Li2InAl (Fm-3m)

Li2InAl was modelled from Li2AgSn (Fm-3m) by replacing Sn by Al, then replacing Ag by In.

GPAW relaxed the cell in PBE, with GPAW's PBE PAW data sets, plane waves to 550 eV, Gaussian smearing of 0.1 eV. A copy was also relaxed with the machine-learned potential PET-MAD-S 1.6 and PBEsol (VASP).

Computing times, on virtual CPUs of a shared server
Method | k-points | One run
PBE (GPAW) | 10×10×10 | 49 s on 2 CPUs
PBEsol (VASP) | 10×10×10 | not given
PET-MAD-S 1.6 | n/a | 1.2 s on 1 CPU
One run is the wall time to compute the 4-atom cell from scratch, at fixed geometry with those k-points, plus any analysis of its bands, orbitals and charges, which differs between methods.

The density of states is a broadened average over interpolated bands, and can be 20% or more from the value at the Fermi level itself. The Fermi velocity is from interpolated bands, which at times puts it 10 to 20% too low.

The crystal is cubic (Fm-3m). Its primitive cell in JSON:
{"lattice_angstrom": [[0.0, 3.2726, 3.2726], [3.2726, 0.0, 3.2726], [3.2726, 3.2726, 0.0]], "species": ["Li", "Li", "In", "Al"], "fractional": [[0.75, 0.75, 0.75], [0.25, 0.25, 0.25], [0.0, 0.0, 0.0], [0.5, 0.5, 0.5]]}

Property | PBE | PET-MAD-S 1.6 | PBEsol
Formation energy (eV/atom) | −0.184 | −0.200 | −0.192
Volume per atom (Å³) | 17.52 | 17.25 | 16.82
Bulk modulus (GPa) | 38 | 39 | n/a
Density of states at E_F (states/eV per atom) | 0.30 | n/a | 0.29
Shear modulus (GPa) | 20 | 23 | n/a
Highest phonon at Γ (cm⁻¹) | 337 | 350 | 352
Mean Fermi velocity (10⁵ m/s) | 11.4 | n/a | 11.3

It has no band gap in PBE.

At 0 K, PBE finds no imaginary vibration at the zone centre.